Relaxed structures: YZrPd2

In YZrPd2, every Pd atom was replaced by Cu, Zn or Ag. Each began in the structure of YZrPd2, and the atoms and the lattice relaxed within its symmetry.

YZrPd2 (Amm2), relaxed in PBEsol:
{"group": "Amm2", "cell": {"a": 4.469, "b": 3.479, "c": 10.235}, "sites": [["Pd", "2a", 0, 0, 0.7307], ["Pd", "2b", 0.5, 0, 0.5573], ["Y", "2a", 0, 0, 0.9996], ["Zr", "2b", 0.5, 0, 0.2797]]}

YZrPd2 (Amm2), relaxed in HSE06:
{"group": "Amm2", "cell": {"a": 4.608, "b": 3.473, "c": 10.221}, "sites": [["Pd", "2a", 0, 0, 0.7311], ["Pd", "2b", 0.5, 0, 0.5572], ["Y", "2a", 0, 0, 0.001], ["Zr", "2b", 0.5, 0, 0.278]]}

YZrPd2 (Amm2), relaxed in HISS:
{"group": "Amm2", "cell": {"a": 4.653, "b": 3.472, "c": 10.151}, "sites": [["Pd", "2a", 0, 0, 0.7313], ["Pd", "2b", 0.5, 0, 0.557], ["Y", "2a", 0, 0, 0.0018], ["Zr", "2b", 0.5, 0, 0.2773]]}

YZrCu2 (Amm2), unstable to distortion according to a learned potential, relaxed in PBEsol:
{"group": "Amm2", "cell": {"a": 4.217, "b": 3.393, "c": 10.441}, "sites": [["Cu", "2a", 0, 0, 0.7178], ["Cu", "2b", 0.5, 0, 0.5748], ["Y", "2a", 0, 0, 0.9928], ["Zr", "2b", 0.5, 0, 0.2819]]}

YZrCu2 (Amm2), unstable to distortion according to a learned potential, relaxed in HSE06:
{"group": "Amm2", "cell": {"a": 4.336, "b": 3.449, "c": 10.487}, "sites": [["Cu", "2a", 0, 0, 0.7197], ["Cu", "2b", 0.5, 0, 0.5732], ["Y", "2a", 0, 0, 0.9939], ["Zr", "2b", 0.5, 0, 0.2805]]}

YZrCu2 (Amm2), unstable to distortion according to a learned potential, relaxed in HISS:
{"group": "Amm2", "cell": {"a": 4.391, "b": 3.479, "c": 10.318}, "sites": [["Cu", "2a", 0, 0, 0.7198], ["Cu", "2b", 0.5, 0, 0.5732], ["Y", "2a", 0, 0, 0.9956], ["Zr", "2b", 0.5, 0, 0.2787]]}

YZrZn2 (Amm2), relaxed in PBEsol:
{"group": "Amm2", "cell": {"a": 4.277, "b": 3.38, "c": 11.054}, "sites": [["Y", "2a", 0, 0, 0.9819], ["Zn", "2a", 0, 0, 0.7138], ["Zn", "2b", 0.5, 0, 0.5779], ["Zr", "2b", 0.5, 0, 0.2937]]}

YZrZn2 (Amm2), relaxed in HSE06:
{"group": "Amm2", "cell": {"a": 4.341, "b": 3.5, "c": 11.145}, "sites": [["Y", "2a", 0, 0, 0.9837], ["Zn", "2a", 0, 0, 0.7163], ["Zn", "2b", 0.5, 0, 0.5763], ["Zr", "2b", 0.5, 0, 0.291]]}

YZrZn2 (Amm2), relaxed in HISS:
{"group": "Amm2", "cell": {"a": 4.323, "b": 3.521, "c": 11.126}, "sites": [["Y", "2a", 0, 0, 0.9848], ["Zn", "2a", 0, 0, 0.7165], ["Zn", "2b", 0.5, 0, 0.5766], ["Zr", "2b", 0.5, 0, 0.2893]]}

YZrAg2 (Amm2), relaxed in PBEsol:
{"group": "Amm2", "cell": {"a": 4.651, "b": 3.257, "c": 11.201}, "sites": [["Ag", "2a", 0, 0, 0.7185], ["Ag", "2b", 0.5, 0, 0.569], ["Y", "2a", 0, 0, 0.9866], ["Zr", "2b", 0.5, 0, 0.2932]]}

YZrAg2 (Amm2), relaxed in HSE06:
{"group": "Amm2", "cell": {"a": 4.678, "b": 3.445, "c": 11.12}, "sites": [["Ag", "2a", 0, 0, 0.722], ["Ag", "2b", 0.5, 0, 0.5669], ["Y", "2a", 0, 0, 0.9886], ["Zr", "2b", 0.5, 0, 0.2898]]}

YZrAg2 (Amm2), relaxed in HISS:
{"group": "Amm2", "cell": {"a": 4.678, "b": 3.485, "c": 11.066}, "sites": [["Ag", "2a", 0, 0, 0.723], ["Ag", "2b", 0.5, 0, 0.5664], ["Y", "2a", 0, 0, 0.9894], ["Zr", "2b", 0.5, 0, 0.2884]]}

YZrCu2 (Amm2), held on the lattice of YZrPd2, relaxed in r2SCAN:
{"group": "Amm2", "cell": {"a": 4.509, "b": 3.535, "c": 10.29}, "sites": [["Cu", "2a", 0, 0, 0.7186], ["Cu", "2b", 0.5, 0, 0.5748], ["Y", "2a", 0, 0, 0.9977], ["Zr", "2b", 0.5, 0, 0.2763]]}

YZrCu2 (Amm2), held on the lattice of YZrPd2, relaxed in PBEsol:
{"group": "Amm2", "cell": {"a": 4.469, "b": 3.479, "c": 10.235}, "sites": [["Cu", "2a", 0, 0, 0.7177], ["Cu", "2b", 0.5, 0, 0.575], ["Y", "2a", 0, 0, 0.9967], ["Zr", "2b", 0.5, 0, 0.2779]]}

YZrCu2 (Amm2), held on the lattice of YZrPd2, relaxed in HSE06:
{"group": "Amm2", "cell": {"a": 4.608, "b": 3.473, "c": 10.221}, "sites": [["Cu", "2a", 0, 0, 0.7197], ["Cu", "2b", 0.5, 0, 0.5726], ["Y", "2a", 0, 0, 0.9976], ["Zr", "2b", 0.5, 0, 0.2773]]}

YZrCu2 (Amm2), held on the lattice of YZrPd2, relaxed in HISS:
{"group": "Amm2", "cell": {"a": 4.653, "b": 3.472, "c": 10.151}, "sites": [["Cu", "2a", 0, 0, 0.7203], ["Cu", "2b", 0.5, 0, 0.5716], ["Y", "2a", 0, 0, 0.998], ["Zr", "2b", 0.5, 0, 0.2774]]}
